Trigonal CoNiSi2As2 from first principles

The starting structure is that of NiSi2 (Fm-3m), with half of the Si replaced by As and half of the Ni replaced by Co in one ordered arrangement.

The geometry is from PBE (VASP, 450 eV cutoff) under symmetry constraints. Values from the machine-learned potential PET-OMat-S follow a separate relaxation.

Computing times, on virtual CPUs of a shared server
Method | k-points | One run
PBE (VASP) | 11×11×11 | 3.6 min on 1 CPU
PET-OMat-S | n/a | under 1 s on 1 CPU
One run is the wall time to compute the 6-atom cell from scratch, at fixed geometry with those k-points, plus any analysis of its bands, orbitals and charges, which differs between methods.

The density of states is a broadened average over interpolated bands, and can be 20% or more from the value at the Fermi level itself. The properties listed below are for a state with no moment on Co or Ni. The k-mesh alone can make changes of about 3% in the density of states, so its trend here is hardly resolved.

The crystal is trigonal (R3m). Its primitive cell in fractional coordinates:
a, b, c = 4.082, 4.082, 6.614 Å; α, β, γ = 107.97°, 90°, 60°
Si 0.6305 0.739 0.1085
Si 0.1269 0.7462 0.6193
Co 0.0008 0.9983 0.9975
Ni 0.5011 0.9978 0.4967
As 0.8711 0.2578 0.3868
As 0.3696 0.2608 0.8912

Formation energy (eV/atom): PBE gives −0.161, PET-OMat-S gives −0.172
Volume per atom (Å³): PBE gives 14.86, PET-OMat-S gives 14.88
Bulk modulus (GPa): PET-OMat-S gives 134
Density of states at E_F (states/eV per atom): PBE gives 0.46

It has no band gap in PBE, and the states at the Fermi level are mainly Co d and Ni d.

At 0 K, PET-OMat-S finds no imaginary vibration in a supercell of 48 atoms.